Crystal record: IrCuGa6 (P-6m2)

This crystal was derived from IrCuAl6 (P-6m2; itself made from IrAl3 by substitution) by replacing Al by Ga.

Method
We optimised the atoms and lattice with plane-wave PBEsol in VASP, keeping the symmetry. For comparison we relaxed it with the machine-learned potential PET-OMat-S and PBE (GPAW).

Computing times, on virtual CPUs of a shared server
Method | k-points | One run
PBEsol (VASP) | 9×9×5 | not given
PBE (GPAW) | 9×9×5 | 75 s on 2 CPUs
SCAN (VASP) | 9×9×5 | not given
PET-OMat-S | n/a | under 1 s on 1 CPU
One run is the wall time to compute the 8-atom cell from scratch, at fixed geometry with those k-points, plus any analysis of its bands, orbitals and charges, which differs between methods.

A machine-learned potential finds that this structure, once disturbed, distorts and gains at least 103 meV per atom. The density of states is a broadened average over interpolated bands, and can be 20% or more from the value at the Fermi level itself.

Structure
data_IrCuGa6
_symmetry_space_group_name_H-M 'P-6m2'
_symmetry_Int_Tables_number 187
_cell_length_a 4.335
_cell_length_b 4.335
_cell_length_c 7.876
_cell_angle_alpha 90
_cell_angle_beta 90
_cell_angle_gamma 120
loop_
_atom_site_label
_atom_site_fract_x
_atom_site_fract_y
_atom_site_fract_z
Ga1 0.3333 0.6667 0
Ga2 0.3333 0.6667 0.5
Ga3 0.6667 0.3333 0.3242
Ga4 0 0 0.1722
Cu1 0.6667 0.3333 0
Ir1 0 0 0.5

Properties
Method | Formation energy (eV/atom) | Volume per atom (Å³) | Density of states at E_F (states/eV per atom)
PBEsol | −0.096 | 16.02 | 0.38
PET-OMat-S | −0.091 | 16.85 | n/a
PBE | n/a | 16.96 | 0.39

It has no band gap in PBEsol, and the states at the Fermi level are mainly Ga s, Ga p and Ir d.

Stability
At 0 K, PET-OMat-S finds it unstable against strain.